Relaxed structures: CaSn2Sb

In CaSn2Sb, every Sb atom was replaced by As or Bi. Each began in the structure of CaSn2Sb, and the atoms and the lattice relaxed within its symmetry.

CaSn2Sb (P4/mmm), relaxed in SOGGA (VASP):
{"group": "P4/mmm", "cell": {"a": 4.579, "c": 4.91}, "sites": [["Ca", "1a", 0, 0, 0], ["Sb", "1c", 0.5, 0.5, 0], ["Sn", "2e", 0, 0.5, 0.5]]}

CaSn2As (P4/mmm), unstable to distortion according to a learned potential, relaxed in PBEsol (our DFT code):
{"group": "P4/mmm", "cell": {"a": 4.391, "c": 4.978}, "sites": [["As", "1c", 0.5, 0.5, 0], ["Ca", "1a", 0, 0, 0], ["Sn", "2e", 0, 0.5, 0.5]]}

CaSn2As (P4/mmm), unstable to distortion according to a learned potential, relaxed in SOGGA (VASP):
{"group": "P4/mmm", "cell": {"a": 4.386, "c": 4.913}, "sites": [["As", "1c", 0.5, 0.5, 0], ["Ca", "1a", 0, 0, 0], ["Sn", "2e", 0, 0.5, 0.5]]}

CaSn2As (P4/mmm), unstable to distortion according to a learned potential, relaxed in HSE06 (our DFT code):
{"group": "P4/mmm", "cell": {"a": 4.408, "c": 5.12}, "sites": [["As", "1c", 0.5, 0.5, 0], ["Ca", "1a", 0, 0, 0], ["Sn", "2e", 0, 0.5, 0.5]]}

CaSn2Bi (P4/mmm), relaxed in PBEsol (our DFT code):
{"group": "P4/mmm", "cell": {"a": 4.676, "c": 4.983}, "sites": [["Bi", "1c", 0.5, 0.5, 0], ["Ca", "1a", 0, 0, 0], ["Sn", "2e", 0, 0.5, 0.5]]}

CaSn2Bi (P4/mmm), relaxed in SOGGA (VASP):
{"group": "P4/mmm", "cell": {"a": 4.657, "c": 4.953}, "sites": [["Bi", "1c", 0.5, 0.5, 0], ["Ca", "1a", 0, 0, 0], ["Sn", "2e", 0, 0.5, 0.5]]}

CaSn2Bi (P4/mmm), relaxed in HSE06 (our DFT code):
{"group": "P4/mmm", "cell": {"a": 4.765, "c": 4.979}, "sites": [["Bi", "1c", 0.5, 0.5, 0], ["Ca", "1a", 0, 0, 0], ["Sn", "2e", 0, 0.5, 0.5]]}

CaSn2As (P4/mmm), held on the lattice of CaSn2Sb, relaxed in r2SCAN (our DFT code):
{"group": "P4/mmm", "cell": {"a": 4.64, "c": 5.026}, "sites": [["As", "1c", 0.5, 0.5, 0], ["Ca", "1a", 0, 0, 0], ["Sn", "2e", 0, 0.5, 0.5]]}

CaSn2As (P4/mmm), held on the lattice of CaSn2Sb, relaxed in PBEsol (our DFT code):
{"group": "P4/mmm", "cell": {"a": 4.597, "c": 4.946}, "sites": [["As", "1c", 0.5, 0.5, 0], ["Ca", "1a", 0, 0, 0], ["Sn", "2e", 0, 0.5, 0.5]]}

CaSn2As (P4/mmm), held on the lattice of CaSn2Sb, relaxed in SOGGA (VASP):
{"group": "P4/mmm", "cell": {"a": 4.58, "c": 4.909}, "sites": [["As", "1c", 0.5, 0.5, 0], ["Ca", "1a", 0, 0, 0], ["Sn", "2e", 0, 0.5, 0.5]]}

CaSn2As (P4/mmm), held on the lattice of CaSn2Sb, relaxed in HSE06 (our DFT code):
{"group": "P4/mmm", "cell": {"a": 4.608, "c": 5.096}, "sites": [["As", "1c", 0.5, 0.5, 0], ["Ca", "1a", 0, 0, 0], ["Sn", "2e", 0, 0.5, 0.5]]}
